Relaxed structures: LuAuIn

Films of LuAuIn with (10-10) faces were cut to different thicknesses. Each has the bulk's composition, and bare surfaces. The in-plane lattice was held at the bulk's, and all atoms relaxed.

LuAuIn (P-62m), relaxed in r2SCAN:
{"group": "P-62m", "cell": {"a": 7.734, "c": 3.772}, "sites": [["Au", "1a", 0, 0, 0], ["Au", "2d", "1/3", "2/3", 0.5], ["In", "3g", 0, 0.7316, 0.5], ["Lu", "3f", 0, 0.3987, 0]]}

LuAuIn (P-62m), relaxed in PBEsol:
{"group": "P-62m", "cell": {"a": 7.693, "c": 3.726}, "sites": [["Au", "1a", 0, 0, 0], ["Au", "2d", "1/3", "2/3", 0.5], ["In", "3g", 0, 0.7307, 0.5], ["Lu", "3f", 0, 0.398, 0]]}

The (10-10) surface of LuAuIn (P-62m), 6.7 Å film, relaxed in r2SCAN:
9
Lattice="7.7344 0 0 0 3.7727 0 0 0 18.3038" pbc="T T F"
Lu 2.258 0 6.626
In 4.882 1.886 6.996
Au 7.706 1.886 7.088
Au 4.013 0 9.152
Lu 6.882 0 9.152
In 1.952 1.886 9.152
Au 7.706 1.886 11.216
In 4.882 1.886 11.308
Lu 2.258 0 11.677

The (10-10) surface of LuAuIn (P-62m), 6.7 Å film, relaxed in PBEsol:
9
Lattice="7.6932 0 0 0 3.7256 0 0 0 18.3038" pbc="T T F"
Lu 2.234 0 6.634
In 4.858 1.863 7.027
Au 7.667 1.863 7.082
Au 3.995 0 9.152
Lu 6.866 0 9.152
In 1.933 1.863 9.152
Au 7.667 1.863 11.221
In 4.858 1.863 11.277
Lu 2.234 0 11.67

The (10-10) surface of LuAuIn (P-62m), 13.3 Å film, relaxed in r2SCAN:
18
Lattice="7.7344 0 0 0 3.7727 0 0 0 24.9662" pbc="T T F"
Lu 2.217 0 6.595
In 4.881 1.886 6.97
Au 7.716 1.886 7.022
Lu 6.925 0 9.047
Au 3.943 0 9.062
In 1.863 1.886 9.208
In 4.901 1.886 10.903
Au 0.011 1.886 11.35
Lu 2.347 0 11.844
Lu 6.214 0 13.122
Au 3.879 1.886 13.616
In 1.034 1.886 14.063
In 5.73 1.886 15.758
Au 0.075 0 15.904
Lu 3.057 0 15.919
Au 3.849 1.886 17.944
In 1.014 1.886 17.996
Lu 6.085 0 18.371

The (10-10) surface of LuAuIn (P-62m), 13.3 Å film, relaxed in PBEsol:
18
Lattice="7.6932 0 0 0 3.7256 0 0 0 24.9662" pbc="T T F"
Lu 2.191 0 6.616
In 4.847 1.863 7.019
Au 7.667 1.863 7.038
Au 3.917 0 9.092
Lu 6.89 0 9.068
In 1.843 1.863 9.215
In 4.895 1.863 10.919
Au 0.023 1.863 11.362
Lu 2.347 0 11.837
Lu 6.194 0 13.129
Au 3.87 1.863 13.604
In 1.049 1.863 14.047
In 5.689 1.863 15.751
Au 0.07 0 15.875
Lu 3.043 0 15.899
In 1 1.863 17.947
Au 3.821 1.863 17.928
Lu 6.037 0 18.35

The (10-10) surface of LuAuIn (P-62m), 20.0 Å film, relaxed in r2SCAN:
27
Lattice="7.7344 0 0 0 3.7727 0 0 0 31.6287" pbc="T T F"
Lu 2.207 0 6.57
In 4.871 1.886 6.954
Au 7.702 1.886 7.009
Au 3.93 0 9.046
Lu 6.909 0 9.034
In 1.853 1.886 9.186
In 4.907 1.886 10.88
Au 0.006 1.886 11.34
Lu 2.362 0 11.794
Lu 6.19 0 13.116
Au 3.885 1.886 13.588
In 1.045 1.886 14.014
Au 0.017 0 15.814
Lu 3.111 0 15.814
In 5.683 1.886 15.814
In 1.045 1.886 17.614
Au 3.885 1.886 18.041
Lu 6.19 0 18.512
Lu 2.362 0 19.835
Au 0.006 1.886 20.289
In 4.907 1.886 20.748
In 1.853 1.886 22.443
Au 3.93 0 22.582
Lu 6.909 0 22.595
Au 7.702 1.886 24.62
In 4.871 1.886 24.674
Lu 2.207 0 25.059

The (10-10) surface of LuAuIn (P-62m), 20.0 Å film, relaxed in PBEsol:
27
Lattice="7.6932 0 0 0 3.7256 0 0 0 31.6287" pbc="T T F"
Lu 2.176 0 6.607
In 4.832 1.863 7.02
Au 7.65 1.863 7.038
Au 3.902 0 9.092
Lu 6.872 0 9.069
In 1.829 1.863 9.209
In 4.895 1.863 10.913
Au 0.014 1.863 11.364
Lu 2.356 0 11.806
Lu 6.169 0 13.136
Au 3.872 1.863 13.596
In 1.052 1.863 14.017
Au 0.024 0 15.814
Lu 3.096 0 15.814
In 5.652 1.863 15.814
In 1.052 1.863 17.612
Au 3.872 1.863 18.032
Lu 6.169 0 18.492
Lu 2.356 0 19.822
Au 0.014 1.863 20.265
In 4.895 1.863 20.715
In 1.829 1.863 22.42
Au 3.902 0 22.537
Lu 6.872 0 22.56
In 4.832 1.863 24.609
Au 7.65 1.863 24.591
Lu 2.176 0 25.022
